Relaxed structures: CoSn

The outermost plane of Sn on both faces of a (10-10) film of CoSn was replaced by Si, In or Pb. The film has 12 atoms in its cell. They relaxed, at the in-plane lattice that an earlier step gave it.

A (10-10) film of CoSn, about 10 Å thick, relaxed in PBEsol (our DFT code):
12
Lattice="3.8401 0 0 0 5.1531 0 0 0 21.8684" pbc="T T F"
Sn 0 1.288 6.798
Co 1.92 2.664 7.56
Co 1.92 5.066 7.56
Sn 0 3.865 8.742
Sn 1.92 1.288 9.765
Co 0 0 10.934
Co 0 2.577 10.934
Sn 1.92 3.865 12.103
Sn 0 1.288 13.127
Co 1.92 0.087 14.308
Co 1.92 2.489 14.308
Sn 0 3.865 15.071

A (10-10) film of CoSn, about 10 Å thick, relaxed in BEEF-vdW (VASP):
12
Lattice="3.8401 0 0 0 5.1531 0 0 0 21.8684" pbc="T T F"
Sn 0 1.288 6.495
Co 1.92 2.668 7.398
Co 1.92 5.062 7.398
Sn 0 3.865 8.687
Sn 1.92 1.288 9.655
Co 0 0 10.934
Co 0 2.577 10.934
Sn 1.92 3.865 12.213
Sn 0 1.288 13.182
Co 1.92 0.091 14.47
Co 1.92 2.485 14.47
Sn 0 3.865 15.373

A (10-10) film of CoSn, about 10 Å thick, relaxed in r2SCAN (our DFT code):
12
Lattice="3.8401 0 0 0 5.1531 0 0 0 21.8684" pbc="T T F"
Sn 0 1.288 6.736
Co 1.92 2.667 7.519
Co 1.92 5.062 7.519
Sn 0 3.865 8.725
Sn 1.92 1.288 9.735
Co 0 0 10.934
Co 0 2.577 10.934
Sn 1.92 3.865 12.134
Sn 0 1.288 13.143
Co 1.92 0.091 14.35
Co 1.92 2.486 14.35
Sn 0 3.865 15.133

A (10-10) film of CoSn, about 10 Å thick, with Si for the outermost Sn, spin-polarized, relaxed in PBEsol (our DFT code):
12
Lattice="3.8401 0 0 0 5.1531 0 0 0 21.2751" pbc="T T F"
Si 0 1.288 6.967
Co 1.92 0.058 7.291
Co 1.92 2.519 7.291
Sn 0 3.865 8.373
Sn 1.92 1.288 9.569
Co 0 0 10.638
Co 0 2.577 10.638
Sn 1.92 3.865 11.706
Sn 0 1.288 12.902
Co 1.92 2.634 13.984
Co 1.92 5.095 13.984
Si 0 3.865 14.309

A (10-10) film of CoSn, about 10 Å thick, with Si for the outermost Sn, spin-polarized, relaxed in BEEF-vdW (VASP) (doubtful):
12
Lattice="3.8401 0 0 0 5.1531 0 0 0 21.2751" pbc="T T F"
Si 0 1.288 6.747
Co 1.92 0.041 7.095
Co 1.92 2.535 7.095
Sn 0 3.865 8.302
Sn 1.92 1.288 9.445
Co 0 0 10.638
Co 0 2.577 10.638
Sn 1.92 3.865 11.83
Sn 0 1.288 12.973
Co 1.92 2.618 14.18
Co 1.92 5.112 14.18
Si 0 3.865 14.528

A (10-10) film of CoSn, about 10 Å thick, with Pb for the outermost Sn, spin-polarized, relaxed in PBEsol (our DFT code):
12
Lattice="3.8401 0 0 0 5.1531 0 0 0 21.2751" pbc="T T F"
Pb 0 1.288 6.269
Co 1.92 2.685 7.242
Co 1.92 5.044 7.242
Sn 0 3.865 8.44
Sn 1.92 1.288 9.429
Co 0 0 10.638
Co 0 2.577 10.638
Sn 1.92 3.865 11.846
Sn 0 1.288 12.835
Co 1.92 0.109 14.033
Co 1.92 2.468 14.033
Pb 0 3.865 15.006

A (10-10) film of CoSn, about 10 Å thick, with Pb for the outermost Sn, spin-polarized, relaxed in BEEF-vdW (VASP) (doubtful):
12
Lattice="3.8401 0 0 0 5.1531 0 0 0 21.2751" pbc="T T F"
Pb 0 1.288 5.616
Co 1.92 0.007 7.064
Co 1.92 2.569 7.064
Sn 0 3.865 8.31
Sn 1.92 1.288 9.366
Co 0 0 10.638
Co 0 2.577 10.638
Sn 1.92 3.865 11.909
Sn 0 1.288 12.965
Co 1.92 2.584 14.212
Co 1.92 5.146 14.212
Pb 0 3.865 15.659

A (10-10) film of CoSn, about 10 Å thick, with Pb for the outermost Sn, spin-polarized, relaxed in r2SCAN (our DFT code) (doubtful):
12
Lattice="3.8401 0 0 0 5.1531 0 0 0 21.2751" pbc="T T F"
Pb 0 1.288 5.676
Co 1.92 0.028 7.07
Co 1.92 2.549 7.07
Sn 0 3.865 8.33
Sn 1.92 1.288 9.416
Co 0 0 10.638
Co 0 2.577 10.638
Sn 1.92 3.865 11.859
Sn 0 1.288 12.946
Co 1.92 2.604 14.205
Co 1.92 5.125 14.205
Pb 0 3.865 15.599
